Relaxed structures: BeO

In BeO, one O atom in 32 was replaced by H or Br. All runs used one cell of 64 atoms, in which the atoms and the lattice relaxed.

H substituting for O in BeO (P42/mnm), 1 in 32, spin-polarized, relaxed in r2SCAN:
{"group": "Fmm2", "cell": {"a": 10.697, "b": 12.99, "c": 13.18}, "sites": [["Be", "8c", 0, 0.0856, 0.0145], ["Be", "8c", 0, 0.0868, 0.4983], ["Be", "8c", 0, 0.1621, 0.7485], ["Be", "8c", 0, 0.1636, 0.2507], ["Be", "8d", 0.1191, 0, 0.8257], ["Be", "8d", 0.1255, 0, 0.6586], ["Be", "8d", 0.1275, 0, 0.3377], ["Be", "8d", 0.1277, 0, 0.1679], ["Be", "16e", 0.1244, 0.249, 0.9129], ["Be", "16e", 0.1252, 0.249, 0.5863], ["Be", "16e", 0.2474, 0.0862, 0.9981], ["Be", "16e", 0.2494, 0.1642, 0.2492], ["H", "4a", 0, 0, 0.9388], ["O", "4a", 0, 0, 0.1065], ["O", "4a", 0, 0, 0.4051], ["O", "4a", 0, 0, 0.5913], ["O", "8b", 0.25, 0.25, 0.1551], ["O", "8b", 0.25, 0.25, 0.3441], ["O", "8c", 0, 0.2485, 0.8433], ["O", "8c", 0, 0.2492, 0.1552], ["O", "8d", 0.2427, 0, 0.9033], ["O", "8d", 0.2483, 0, 0.0923], ["O", "16e", 0.1232, 0.1552, 0.001], ["O", "16e", 0.1258, 0.0947, 0.2521], ["O", "16e", 0.1259, 0.1556, 0.4985], ["O", "16e", 0.1269, 0.0954, 0.7438]]}

H substituting for O in BeO (P42/mnm), 1 in 32, spin-polarized, relaxed in PBEsol:
{"group": "Fmm2", "cell": {"a": 10.712, "b": 13.001, "c": 13.188}, "sites": [["Be", "8c", 0, 0.0858, 0.0146], ["Be", "8c", 0, 0.0868, 0.4983], ["Be", "8c", 0, 0.162, 0.7488], ["Be", "8c", 0, 0.1636, 0.2506], ["Be", "8d", 0.1192, 0, 0.826], ["Be", "8d", 0.1254, 0, 0.6587], ["Be", "8d", 0.1275, 0, 0.3378], ["Be", "8d", 0.1279, 0, 0.1679], ["Be", "16e", 0.1244, 0.249, 0.9129], ["Be", "16e", 0.1251, 0.2489, 0.5864], ["Be", "16e", 0.2474, 0.0862, 0.9981], ["Be", "16e", 0.2493, 0.1642, 0.2492], ["H", "4a", 0, 0, 0.9362], ["O", "4a", 0, 0, 0.1063], ["O", "4a", 0, 0, 0.4051], ["O", "4a", 0, 0, 0.5912], ["O", "8b", 0.25, 0.25, 0.1551], ["O", "8b", 0.25, 0.25, 0.3441], ["O", "8c", 0, 0.2486, 0.8433], ["O", "8c", 0, 0.2493, 0.1553], ["O", "8d", 0.2426, 0, 0.9034], ["O", "8d", 0.2483, 0, 0.0923], ["O", "16e", 0.1232, 0.1552, 0.001], ["O", "16e", 0.1258, 0.0946, 0.2521], ["O", "16e", 0.1259, 0.1556, 0.4985], ["O", "16e", 0.127, 0.0953, 0.744]]}

Br substituting for O in BeO (P42/mnm), 1 in 32, relaxed in r2SCAN:
{"group": "Fmm2", "cell": {"a": 10.879, "b": 13.167, "c": 13.314}, "sites": [["Be", "8c", 0, 0.087, 0.4987], ["Be", "8c", 0, 0.1037, 0.0314], ["Be", "8c", 0, 0.1616, 0.7477], ["Be", "8c", 0, 0.1646, 0.2504], ["Be", "8d", 0.1201, 0, 0.3375], ["Be", "8d", 0.1258, 0, 0.6549], ["Be", "8d", 0.1269, 0, 0.1669], ["Be", "8d", 0.1576, 0, 0.8167], ["Be", "16e", 0.125, 0.2499, 0.4137], ["Be", "16e", 0.1268, 0.2457, 0.5884], ["Be", "16e", 0.2473, 0.1647, 0.2489], ["Be", "16e", 0.2499, 0.0876, 0.4996], ["Br", "4a", 0, 0, 0.9021], ["O", "4a", 0, 0, 0.1039], ["O", "4a", 0, 0, 0.4059], ["O", "4a", 0, 0, 0.5908], ["O", "8b", 0.25, 0.25, 0.1571], ["O", "8b", 0.25, 0.25, 0.3445], ["O", "8c", 0, 0.2472, 0.8439], ["O", "8c", 0, 0.2479, 0.6563], ["O", "8d", 0.2433, 0, 0.4043], ["O", "8d", 0.2475, 0, 0.0909], ["O", "16e", 0.1243, 0.0945, 0.2512], ["O", "16e", 0.1248, 0.155, 0.4999], ["O", "16e", 0.1272, 0.1594, 0.0055], ["O", "16e", 0.1302, 0.0945, 0.7414]]}

Br substituting for O in BeO (P42/mnm), 1 in 32, relaxed in PBEsol:
{"group": "Fmm2", "cell": {"a": 10.892, "b": 13.17, "c": 13.314}, "sites": [["Be", "8c", 0, 0.087, 0.4986], ["Be", "8c", 0, 0.1038, 0.0317], ["Be", "8c", 0, 0.1615, 0.748], ["Be", "8c", 0, 0.1646, 0.2503], ["Be", "8d", 0.1202, 0, 0.3375], ["Be", "8d", 0.1257, 0, 0.6548], ["Be", "8d", 0.1272, 0, 0.1669], ["Be", "8d", 0.1578, 0, 0.8167], ["Be", "16e", 0.125, 0.25, 0.4136], ["Be", "16e", 0.1268, 0.2456, 0.5885], ["Be", "16e", 0.2473, 0.1647, 0.2491], ["Be", "16e", 0.25, 0.0876, 0.4996], ["Br", "4a", 0, 0, 0.9022], ["O", "4a", 0, 0, 0.104], ["O", "4a", 0, 0, 0.406], ["O", "4a", 0, 0, 0.5907], ["O", "8b", 0.25, 0.25, 0.1571], ["O", "8b", 0.25, 0.25, 0.3445], ["O", "8c", 0, 0.2472, 0.8438], ["O", "8c", 0, 0.2481, 0.6561], ["O", "8d", 0.2434, 0, 0.4048], ["O", "8d", 0.2475, 0, 0.091], ["O", "16e", 0.1244, 0.0945, 0.2513], ["O", "16e", 0.1248, 0.155, 0.4998], ["O", "16e", 0.1272, 0.1594, 0.0053], ["O", "16e", 0.13, 0.0946, 0.7413]]}
